Relaxed structures: TaZrTi2O8

In TaZrTi2O8, every Ta atom was replaced by Si, Mo or Sn. Each began in the structure of TaZrTi2O8, and the atoms and the lattice relaxed within its symmetry.

TaZrTi2O8 (P422), spin-polarized, unstable to distortion according to a learned potential, relaxed in LAK (VASP):
{"group": "P422", "cell": {"a": 5.054, "c": 4.959}, "sites": [["O", "8p", 0.2061, 0.3078, 0.7373], ["Ta", "1d", 0.5, 0.5, 0.5], ["Ti", "2e", 0, 0.5, 0], ["Zr", "1b", 0, 0, 0.5]]}

SiZrTi2O8 (P422), unstable to distortion according to a learned potential, relaxed in r2SCAN (VASP):
{"group": "P422", "cell": {"a": 4.901, "c": 4.786}, "sites": [["O", "8p", 0.214, 0.3115, 0.7372], ["Si", "1d", 0.5, 0.5, 0.5], ["Ti", "2e", 0, 0.5, 0], ["Zr", "1b", 0, 0, 0.5]]}

SiZrTi2O8 (P422), unstable to distortion according to a learned potential, relaxed in PBEsol (VASP):
{"group": "P422", "cell": {"a": 4.886, "c": 4.777}, "sites": [["O", "8p", 0.2141, 0.311, 0.7374], ["Si", "1d", 0.5, 0.5, 0.5], ["Ti", "2e", 0, 0.5, 0], ["Zr", "1b", 0, 0, 0.5]]}

MoZrTi2O8 (P422), spin-polarized, unstable to distortion according to a learned potential, relaxed in PBEsol (VASP):
{"group": "P422", "cell": {"a": 4.975, "c": 4.862}, "sites": [["Mo", "1d", 0.5, 0.5, 0.5], ["O", "8p", 0.2068, 0.3012, 0.7452], ["Ti", "2e", 0, 0.5, 0], ["Zr", "1b", 0, 0, 0.5]]}

SnZrTi2O8 (P422), unstable to distortion according to a learned potential, relaxed in PBEsol (VASP):
{"group": "P422", "cell": {"a": 5.062, "c": 4.881}, "sites": [["O", "8p", 0.1957, 0.3045, 0.7461], ["Sn", "1d", 0.5, 0.5, 0.5], ["Ti", "2e", 0, 0.5, 0], ["Zr", "1b", 0, 0, 0.5]]}

SnZrTi2O8 (P422), unstable to distortion according to a learned potential, relaxed in LAK (VASP):
{"group": "P422", "cell": {"a": 5.114, "c": 4.923}, "sites": [["O", "8p", 0.197, 0.3061, 0.7453], ["Sn", "1d", 0.5, 0.5, 0.5], ["Ti", "2e", 0, 0.5, 0], ["Zr", "1b", 0, 0, 0.5]]}
